Relaxed structures: SnSe2

Biaxial strain was applied to SnSe2 in the (0001) plane. Positive strain is tensile. The atoms and the rest of the lattice relaxed, so that the only stress is the imposed one.

SnSe2 (P-3m1), -0.5% biaxial strain in the (0001) plane, relaxed in PBE+D3(BJ) (VASP):
{"group": "P-3m1", "cell": {"a": 3.822, "c": 6.042}, "sites": [["Se", "2d", "1/3", "2/3", 0.2649], ["Sn", "1a", 0, 0, 0]]}

SnSe2 (P-3m1), -1% biaxial strain in the (0001) plane, relaxed in PBE+D3(BJ) (VASP):
{"group": "P-3m1", "cell": {"a": 3.803, "c": 6.074}, "sites": [["Se", "2d", "1/3", "2/3", 0.2645], ["Sn", "1a", 0, 0, 0]]}

SnSe2 (P-3m1), -1.5% biaxial strain in the (0001) plane, other dimensions held, relaxed in PBE+D3(BJ) (VASP):
{"group": "P-3m1", "cell": {"a": 3.784, "c": 6.009}, "sites": [["Se", "2d", "1/3", "2/3", 0.2679], ["Sn", "1a", 0, 0, 0]]}
